Relaxed structures: Fe2PtPdNi4

One point defect at a time was put into Fe2PtPdNi4: Fe-on-Pd antisite; Pt vacancy. The perfect cell has 32 atoms. Its lattice was held, and the atoms relaxed.

Fe2PtPdNi4 (P4/mmm), spin-polarized, relaxed in r2SCAN:
{"group": "P4/mmm", "cell": {"a": 3.662, "c": 7.266}, "sites": [["Fe", "1a", 0, 0, 0], ["Fe", "1b", 0, 0, 0.5], ["Ni", "4i", 0, 0.5, 0.2497], ["Pd", "1c", 0.5, 0.5, 0], ["Pt", "1d", 0.5, 0.5, 0.5]]}

A neutral Fe-on-Pd antisite in Fe2PtPdNi4 (P4/mmm), 32-atom cell, spin-polarized, relaxed in r2SCAN:
{"group": "I4/mmm", "cell": {"a": 7.324, "c": 14.532}, "sites": [["Fe", "2b", 0, 0, 0.5], ["Fe", "8f", 0.25, 0.25, 0.25], ["Fe", "8h", 0.2469, 0.2469, 0.5], ["Ni", "16n", 0, 0.2477, 0.3775], ["Ni", "16n", 0, 0.2506, 0.1252], ["Pd", "2a", 0, 0, 0], ["Pd", "4c", 0, 0.5, 0], ["Pt", "4d", 0, 0.5, 0.25], ["Pt", "4e", 0, 0, 0.2505]]}

A neutral Fe-on-Pd antisite in Fe2PtPdNi4 (P4/mmm), 32-atom cell, spin-polarized, relaxed in PBEsol:
{"group": "I4/mmm", "cell": {"a": 7.268, "c": 14.397}, "sites": [["Fe", "2b", 0, 0, 0.5], ["Fe", "8f", 0.25, 0.25, 0.25], ["Fe", "8h", 0.246, 0.246, 0.5], ["Ni", "16n", 0, 0.2468, 0.3775], ["Ni", "16n", 0, 0.2508, 0.125], ["Pd", "2a", 0, 0, 0], ["Pd", "4c", 0, 0.5, 0], ["Pt", "4d", 0, 0.5, 0.25], ["Pt", "4e", 0, 0, 0.25]]}

A neutral Pt vacancy in Fe2PtPdNi4 (P4/mmm), 32-atom cell, spin-polarized, relaxed in r2SCAN:
{"group": "I4/mmm", "cell": {"a": 7.324, "c": 14.532}, "sites": [["Fe", "8f", 0.25, 0.25, 0.25], ["Fe", "8h", 0.2405, 0.2405, 0.5], ["Ni", "16n", 0, 0.2463, 0.3767], ["Ni", "16n", 0, 0.2502, 0.1249], ["Pd", "4d", 0, 0.5, 0.25], ["Pd", "4e", 0, 0, 0.251], ["Pt", "2a", 0, 0, 0], ["Pt", "4c", 0, 0.5, 0]]}

A neutral Pt vacancy in Fe2PtPdNi4 (P4/mmm), 32-atom cell, spin-polarized, relaxed in PBEsol:
{"group": "I4/mmm", "cell": {"a": 7.268, "c": 14.397}, "sites": [["Fe", "8f", 0.25, 0.25, 0.25], ["Fe", "8h", 0.2409, 0.2409, 0.5], ["Ni", "16n", 0, 0.2456, 0.3774], ["Ni", "16n", 0, 0.2504, 0.1249], ["Pd", "4d", 0, 0.5, 0.25], ["Pd", "4e", 0, 0, 0.2512], ["Pt", "2a", 0, 0, 0], ["Pt", "4c", 0, 0.5, 0]]}
